Computed properties of OsAsSb (Pmn21)

The starting structure is a calculated one from the Alexandria database (agm002066730).

Method
VASP relaxed the cell in r2SCAN, with PBE PAW potentials (As, Sb, Os), a 450 eV cutoff, Gaussian smearing of 0.02 eV. That geometry also served for the hybrid HSE06 (VASP).

Computing times, on virtual CPUs of a shared Intel Xeon server
Method | k-points | One run
r2SCAN (VASP) | 8×4×4 | not given
TASK (GPAW) | 8×4×4 | 4 min on 2 CPUs
TASK (GPAW, second run) | 8×4×4 | 2.6 min on 2 CPUs
B1WC (VASP) | 4×3×2 | not given
HSE06 (VASP) | 4×3×2 | not given
One run is the wall time to compute the 6-atom cell from scratch, at fixed geometry with those k-points, plus any analysis of its bands, orbitals and charges, which differs between methods.

Spin-orbit coupling is left out of the properties listed below, though the crystal holds Os and Sb. For the thermal conductivity, force constants were fitted to randomly displaced supercells, with k-meshes of their own, for the phonons' Boltzmann equation with three-phonon, four-phonon and isotope scattering. The crystal is perfect, ordered and at its 0 K volume, and conduction and scattering by electrons are left out. With r2SCAN or PBEsol, half of about 90 measured crystals came within a fifth and nine in ten within a factor of 2, not counting the softest and most anharmonic, for which no value is given. Where no program gave Born charges under r2SCAN, PBEsol's were used, which in eleven tests changed a value by up to 4%. A random alloy can conduct several times less than an ordered one, and tens of times less if its masses differ widely. A learned potential lacks long-range dipole forces, and is typically 10 to 25% from DFT.

Structure
The crystal is orthorhombic, Pmn21 (No. 31), with a = 3.147 Å, b = 5.694 Å, c = 6.469 Å. Its sites are As 2a (0, 0.066, 0.644); Sb 2a (0, 0.421, 0.369); Os 2a (0, 0.229, 0.001).

Stability
At 0 K, r2SCAN finds no imaginary vibration at the zone centre.

Properties
Property | r2SCAN | HSE06
Band gap (eV) | 0.70 | 1.07
Formation energy (eV/atom) | −0.173 | n/a
Volume per atom (Å³) | 19.32 | n/a
Mean lattice thermal conductivity at 300 K (W/(m K)) | 23.2 | n/a

In r2SCAN the gap is indirect; the valence edge is mainly Os d and Sb p; the conduction edge is mainly Os d. Local-orbital vdW-DF-C09 in the program SIESTA disagrees on the formation energy, giving 0.004 eV/atom.